Relaxed structures: Ti2AlC

In Ti2AlC, one Al atom in 8 was replaced by Cr, Mo or Ru. All runs used one cell of 32 atoms, in which the atoms and the lattice relaxed.

Cr substituting for Al in Ti2AlC (P63/mmc), 1 in 8, spin-polarized, relaxed in PBEsol:
{"group": "P-6m2", "cell": {"a": 6.054, "c": 13.681}, "sites": [["Al", "1f", "2/3", "1/3", 0.5], ["Al", "3j", 0.5008, 0.0017, 0], ["Al", "3k", 0.1666, 0.3332, 0.5], ["C", "2h", "1/3", "2/3", 0.25], ["C", "6n", 0.333, 0.1665, 0.2506], ["Cr", "1a", 0, 0, 0], ["Ti", "2g", 0, 0, 0.3344], ["Ti", "2i", "2/3", "1/3", 0.166], ["Ti", "6n", 0.1658, 0.3317, 0.1665], ["Ti", "6n", 0.5001, 0.0002, 0.3335]]}

Cr substituting for Al in Ti2AlC (P63/mmc), 1 in 8, spin-polarized, relaxed in HSE06:
{"group": "P-6m2", "cell": {"a": 6.076, "c": 13.784}, "sites": [["Al", "1f", "2/3", "1/3", 0.5], ["Al", "3j", 0.0004, 0.5002, 0], ["Al", "3k", 0.1661, 0.3322, 0.5], ["C", "2h", "1/3", "2/3", 0.2514], ["C", "6n", 0.3331, 0.1666, 0.2518], ["Cr", "1a", 0, 0, 0], ["Ti", "2g", 0, 0, 0.3351], ["Ti", "2i", "2/3", "1/3", 0.1681], ["Ti", "6n", 0.1661, 0.3321, 0.169], ["Ti", "6n", 0.5005, 0.001, 0.3342]]}

Mo substituting for Al in Ti2AlC (P63/mmc), 1 in 8, relaxed in PBEsol:
{"group": "P-6m2", "cell": {"a": 6.041, "c": 13.638}, "sites": [["Al", "1f", "2/3", "1/3", 0.5], ["Al", "3j", 0.0016, 0.5008, 0], ["Al", "3k", 0.1669, 0.3337, 0.5], ["C", "2h", "1/3", "2/3", 0.2496], ["C", "6n", 0.3329, 0.1665, 0.2501], ["Mo", "1a", 0, 0, 0], ["Ti", "2g", 0, 0, 0.3345], ["Ti", "2i", "2/3", "1/3", 0.164], ["Ti", "6n", 0.0003, 0.5001, 0.3331], ["Ti", "6n", 0.1652, 0.3304, 0.164]]}

Mo substituting for Al in Ti2AlC (P63/mmc), 1 in 8, relaxed in HSE06:
{"group": "P-6m2", "cell": {"a": 6.057, "c": 13.686}, "sites": [["Al", "1f", "2/3", "1/3", 0.5], ["Al", "3j", 0.0041, 0.5021, 0], ["Al", "3k", 0.1665, 0.333, 0.5], ["C", "2h", "1/3", "2/3", 0.2506], ["C", "6n", 0.333, 0.1665, 0.2507], ["Mo", "1a", 0, 0, 0], ["Ti", "2g", 0, 0, 0.3345], ["Ti", "2i", "2/3", "1/3", 0.1643], ["Ti", "6n", 0, 0.5, 0.3333], ["Ti", "6n", 0.1652, 0.3304, 0.1652]]}

Ru substituting for Al in Ti2AlC (P63/mmc), 1 in 8, relaxed in PBEsol:
{"group": "P-6m2", "cell": {"a": 6.039, "c": 13.597}, "sites": [["Al", "1f", "2/3", "1/3", 0.5], ["Al", "3j", 0.504, 0.008, 0], ["Al", "3k", 0.1668, 0.3336, 0.5], ["C", "2h", "1/3", "2/3", 0.2478], ["C", "6n", 0.3321, 0.166, 0.2491], ["Ru", "1a", 0, 0, 0], ["Ti", "2g", 0, 0, 0.3338], ["Ti", "2i", "2/3", "1/3", 0.1654], ["Ti", "6n", 0.0008, 0.5004, 0.3324], ["Ti", "6n", 0.1646, 0.3292, 0.1623]]}

Ru substituting for Al in Ti2AlC (P63/mmc), 1 in 8, relaxed in HSE06:
{"group": "P-6m2", "cell": {"a": 6.048, "c": 13.652}, "sites": [["Al", "1f", "2/3", "1/3", 0.5], ["Al", "3j", 0.5035, 0.0071, 0], ["Al", "3k", 0.1666, 0.3332, 0.5], ["C", "2h", "1/3", "2/3", 0.2485], ["C", "6n", 0.3321, 0.1661, 0.2497], ["Ru", "1a", 0, 0, 0], ["Ti", "2g", 0, 0, 0.3341], ["Ti", "2i", "2/3", "1/3", 0.1658], ["Ti", "6n", 0.0006, 0.5003, 0.3325], ["Ti", "6n", 0.1642, 0.3284, 0.1626]]}
